Orthorhombic Ta2AsP from first principles

This crystal was built from TaP (I41md) by making a 2 + 2 superlattice of P and As (001) planes.

VASP relaxed the cell in r2SCAN, with PBE PAW potentials (P, As, Ta_pv), a 450 eV cutoff, Gaussian smearing of 0.1 eV. That geometry also served for RPA@r2SCAN (VASP). A copy was also relaxed with the machine-learned potential PET-OMat-S.

Computing times, on virtual CPUs of a shared AMD EPYC server
Method | k-points | One run
r2SCAN (VASP) | 7×7×2 | 2.7 min on 2 CPUs
TASK (VASP) | 7×7×2 | 2.8 min on 1 CPU
HSE06 (VASP) | 4×4×1 | 12 min on 2 CPUs
RPA@r2SCAN (VASP) | n/a | 2 h on 16 CPUs
PET-OMat-S | n/a | under 1 s on 1 CPU
One run is the wall time to compute the 8-atom cell from scratch, at fixed geometry with those k-points, plus any analysis of its bands, orbitals and charges, which differs between methods. The RPA's time for a cell covers about twenty starts of its program, on the primitive cell and several k-meshes, which count as one run.

The formation energy's elemental references include orthorhombic P. The RPA's numerical error is about 5 meV per atom in a crystal with a clear gap and 15 in one without, or at times three times that, so it doesn't resolve smaller differences.

The crystal is orthorhombic (Pmm2). Its primitive cell in fractional coordinates:
a, b, c = 3.383, 3.379, 11.603 Å; α, β, γ = 90°, 90°, 90°
As 0.5 0.5 0.9205
As 0.5 0 0.6631
P 0 0 0.413
P 0 0.5 0.1703
Ta 0 0 0.009
Ta 0.5 0.5 0.4913
Ta 0 0.5 0.75
Ta 0.5 0 0.2499

At 0 K, PET-OMat-S finds no imaginary vibration in a supercell of 32 atoms.

Method | Formation energy (eV/atom) | Volume per atom (Å³) | Bulk modulus (GPa)
r2SCAN | −0.806 | 16.58 | n/a
RPA@r2SCAN | −0.819 | n/a | n/a
PET-OMat-S | −0.713 | 16.76 | 190

It has no band gap in r2SCAN.